Relaxed structures: TiCd

The crystal structure of TiCd was changed from P4/nmm to CuPt type or CsCl type. The composition was held, and the atoms and the lattice relaxed within each structure's symmetry.

TiCd (R-3m), relaxed in r2SCAN (VASP):
{"group": "R-3m", "cell": {"a": 2.939, "c": 15.091}, "sites": [["Cd", "3b", 0, 0, 0.5], ["Ti", "3a", 0, 0, 0]]}

TiCd (R-3m), relaxed in PBEsol (VASP):
{"group": "R-3m", "cell": {"a": 2.891, "c": 15.037}, "sites": [["Cd", "3b", 0, 0, 0.5], ["Ti", "3a", 0, 0, 0]]}

TiCd (Pm-3m), unstable to distortion according to a learned potential, relaxed in r2SCAN (VASP):
{"group": "Pm-3m", "cell": {"a": 3.333}, "sites": [["Cd", "1b", 0.5, 0.5, 0.5], ["Ti", "1a", 0, 0, 0]]}

TiCd (Pm-3m), unstable to distortion according to a learned potential, relaxed in PBEsol (VASP):
{"group": "Pm-3m", "cell": {"a": 3.302}, "sites": [["Cd", "1b", 0.5, 0.5, 0.5], ["Ti", "1a", 0, 0, 0]]}
